Relaxed structures: Ge3N4

In Ge3N4, every Ge atom was replaced by Si or Sn. Each began in the structure of Ge3N4, and the atoms and the lattice relaxed within its symmetry.

Ge3N4 (P63/m), relaxed in revPBE (SIESTA):
{"group": "P6_3/m", "cell": {"a": 8.22, "c": 3.151}, "sites": [["Ge", "6h", 0.1695, 0.7632, 0.25], ["N", "2c", "1/3", "2/3", 0.25], ["N", "6h", 0.0263, 0.6952, 0.75]]}

Sn3N4 (P63/m), relaxed in revPBE (SIESTA):
{"group": "P6_3/m", "cell": {"a": 9.044, "c": 3.521}, "sites": [["N", "2c", "1/3", "2/3", 0.25], ["N", "6h", 0.0102, 0.678, 0.75], ["Sn", "6h", 0.1535, 0.7449, 0.25]]}
